Crystal record: Cu2FeF6 (P42/mnm)

The starting structure is that of Li2VF6 (P42/mnm), with V replaced by Fe, and Li replaced by Cu.

Method
VASP relaxed the atoms and the lattice in PBE+U, with PBE PAW potentials (F, Fe_pv, Cu), a 520 eV cutoff, Gaussian smearing of 0.05 eV, U = 5.3 eV on Fe d and 5×5×3 k-points along the computed cell's own vectors. r2SCAN was run once at that geometry, with no U, from the same starting spins. The spins are collinear and spin–orbit coupling is left out, so no moment has an orbital part. An atom's moment is the part within a sphere round it, so the atoms' moments needn't add up to the cell's. In a test, such moments on V to Ni lay typically 0.2 to 0.4 μB from measured ordered moments. In a test, a search of spin orders like the one below ended with antiparallel spins for three in four known antiferromagnets, and with parallel ones for seven in eight ferromagnets.

Computing times, on virtual CPUs of a shared Intel Xeon server
Method | k-points | Work | Runs | Total CPU time
PBE+U (VASP) | 5×5×3 | 1 cell of 18 atoms, relaxed | 6 | 2.7 h
r2SCAN (VASP) | 5×5×3 | 1 cell of 18 atoms, fixed geometry | 1 | 53 min
A total includes any relaxation, mostly from another method's geometry, and further runs for band edges, spin states, other properties or references, whose cells and meshes can differ.

In a metal, r2SCAN tends to overstate moments. The PBE+U formation energy is against the pure elements, each relaxed by the same method but with no U on Fe. It includes the fitted corrections of Wang et al. (2021) that the Materials Project uses: −0.462 eV for each F and −2.256 eV for each Fe. In a test on known compounds, such values lay typically 0.05 eV per atom from measured enthalpies, and over 0.18 in one case of ten. It doesn't show whether the crystal is stable against other compounds.

Structure
The crystal is tetragonal, P42/mnm (No. 136), with a = 4.788 Å, c = 9.664 Å. These and the sites are of the conventional cell, and the computed one has 18 atoms.

Element | Site | Position | Spin moment in PBE+U (μB) | Spin moment in r2SCAN (μB)
F | 8j | 0.3052, 0.3052, 0.3443 | 0.10 | 0.11
F | 4f | 0.2887, 0.2887, 0 | 0.10 | 0.10
Fe | 2a | 0, 0, 0 | 4.36 | 4.17
Cu | 4e | 0, 0, 0.3358 | 0.48 | 0.55

Results
Net spin moment of the 18-atom cell: PBE+U gives 12.00 μB, r2SCAN gives 12.00 μB
Formation energy: PBE+U gives −2.077 eV/atom
Volume: PBE+U gives 12.31 Å³ per atom

In PBE+U the state given has parallel spins, and no gap or one of under 0.1 eV. Its spins started with sizes of 5 μB on Fe and 1 μB on Cu. The crystal was first relaxed from a start with parallel spins, and two other patterns of signs were then tried at that geometry. The first state is the one given. The nearest other had antiparallel spins that cancel, and lay 20 meV per atom of Cu or Fe above it. An order that wasn't tried may lie lower. The relaxation kept the symmetry of the atoms and their starting spins. Any distortions of under 0.02 Å were then averaged out.